Tetragonal NbWO5 from first principles

NbWO5 was derived from VMoO5 (P4/n) by replacing V by Nb, then replacing Mo by W. Relaxed with r2SCAN (GPAW) in place of r2SCAN (VASP), this cell has proportions that differ by 3%, so its geometry is uncertain.

How was it computed?
VASP relaxed the cell in r2SCAN, with PBE PAW potentials (O, Nb_sv, W_sv), a 520 eV cutoff, Gaussian smearing of 0.1 eV. A copy was also relaxed with the machine-learned potential CHGNet 0.3.0.

Computing times, on virtual CPUs of a shared Intel Xeon server
Method | k-points | One run
r2SCAN (VASP) | 5×5×8 | not given
r2SCAN (GPAW) | 5×5×8 | 6.2 min on 8 CPUs
r2SCAN+rVV10 (VASP) | 5×5×8 | not given
MS0 (VASP) | 5×5×8 | not given
HSE06 (VASP) | 6×6×8 | not given
CHGNet 0.3.0 | n/a | under 1 s on 1 CPU
PBEsol+DMFT (w2dynamics) | 8×6×6 | not given
One run is the wall time to compute the 14-atom cell from scratch, at fixed geometry with those k-points, plus any analysis of its bands, orbitals and charges, which differs between methods. HSE06 (VASP) takes its exact exchange from every second k-point along each axis. DMFT's k-points and times are for primitive cells, which can have fewer atoms, and one run covers its bands and all the iterations of its loop.

The density of states is a broadened average over interpolated bands, and can be 20% or more from the value at the Fermi level itself.

Where are the atoms?
The crystal is tetragonal (P4/nmm). Its primitive cell in extended XYZ format, in Å:
14
Lattice="7.0391 0 0 0 7.0391 0 0 0 4.0008" pbc="T T T"
O 3.52 0 3.054
O 0 3.52 0.947
O 2.014 3.52 3.006
O 1.505 0 0.995
O 0 5.534 3.006
O 3.52 5.025 0.995
O 5.025 3.52 3.006
O 5.534 0 0.995
O 0 1.505 3.006
O 3.52 2.014 0.995
Nb 3.52 0 1.236
Nb 0 3.52 2.765
W 3.52 3.52 0
W 0 0 0

What does the calculation predict?
Method | Formation energy (eV/atom) | Volume per atom (Å³) | Density of states within 0.4 eV of E_F (states/eV per atom)
r2SCAN | −2.487 | 14.16 | 0.29
CHGNet 0.3.0 | n/a | 15.06 | n/a

It has no band gap in r2SCAN, and the states at the Fermi level are mainly Nb d and W d. It has none in HSE06 either. Dynamical mean-field theory (PBEsol+DMFT in w2dynamics; U = 3.1 eV and J = 0.48 eV on Nb d; a static U of 8 eV on O p) describes the paramagnet at 600 K. Such results depend on U and J, and some true Mott insulators stay metals. The paramagnet is a Fermi liquid. It has a mass enhancement of 1.1 and no large unscreened d moment.

What is known of its stability?
At 0 K, CHGNet 0.3.0 finds it unstable against strain.